Relaxed structures: Ge5Si

Biaxial strain was applied to Ge5Si in the (0001) plane. Positive strain is tensile. Indices refer to the conventional cell of the ordered crystal (P3m1). On the cubic axes of the simpler crystal in which Si and Ge aren't told apart, (0001) is of the type {111}. The atoms and the rest of the lattice relaxed, so that the only stress is the imposed one.

Ge5Si (P3m1), -2% biaxial strain in the (0001) plane, relaxed in PBEsol (GPAW):
{"group": "P3m1", "cell": {"a": 3.911, "c": 9.842}, "sites": [["Ge", "1a", 0, 0, 0.3283], ["Ge", "1b", "1/3", "2/3", 0.0028], ["Ge", "1b", "1/3", "2/3", 0.7529], ["Ge", "1c", "2/3", "1/3", 0.4163], ["Ge", "1c", "2/3", "1/3", 0.6654], ["Si", "1a", 0, 0, 0.0843]]}

Ge5Si (P3m1), -1% biaxial strain in the (0001) plane, relaxed in PBEsol (GPAW):
{"group": "P3m1", "cell": {"a": 3.951, "c": 9.801}, "sites": [["Ge", "1a", 0, 0, 0.329], ["Ge", "1b", "1/3", "2/3", 0.0034], ["Ge", "1b", "1/3", "2/3", 0.7522], ["Ge", "1c", "2/3", "1/3", 0.4156], ["Ge", "1c", "2/3", "1/3", 0.666], ["Si", "1a", 0, 0, 0.0837]]}

Ge5Si (P3m1), +1% biaxial strain in the (0001) plane, relaxed in PBEsol (GPAW):
{"group": "P3m1", "cell": {"a": 4.031, "c": 9.722}, "sites": [["Ge", "1a", 0, 0, 0.3303], ["Ge", "1b", "1/3", "2/3", 0.0047], ["Ge", "1b", "1/3", "2/3", 0.7509], ["Ge", "1c", "2/3", "1/3", 0.4142], ["Ge", "1c", "2/3", "1/3", 0.6672], ["Si", "1a", 0, 0, 0.0827]]}

Ge5Si (P3m1), +2% biaxial strain in the (0001) plane, relaxed in PBEsol (GPAW):
{"group": "P3m1", "cell": {"a": 4.071, "c": 9.677}, "sites": [["Ge", "1a", 0, 0, 0.3311], ["Ge", "1b", "1/3", "2/3", 0.0054], ["Ge", "1b", "1/3", "2/3", 0.7501], ["Ge", "1c", "2/3", "1/3", 0.4135], ["Ge", "1c", "2/3", "1/3", 0.668], ["Si", "1a", 0, 0, 0.082]]}

Ge5Si (P3m1), +2% biaxial strain in the (0001) plane, other dimensions held, relaxed in PBEsol (GPAW):
{"group": "P3m1", "cell": {"a": 4.071, "c": 9.761}, "sites": [["Ge", "1a", 0, 0, 0.3307], ["Ge", "1b", "1/3", "2/3", 0.0049], ["Ge", "1b", "1/3", "2/3", 0.7505], ["Ge", "1c", "2/3", "1/3", 0.4139], ["Ge", "1c", "2/3", "1/3", 0.6675], ["Si", "1a", 0, 0, 0.0825]]}
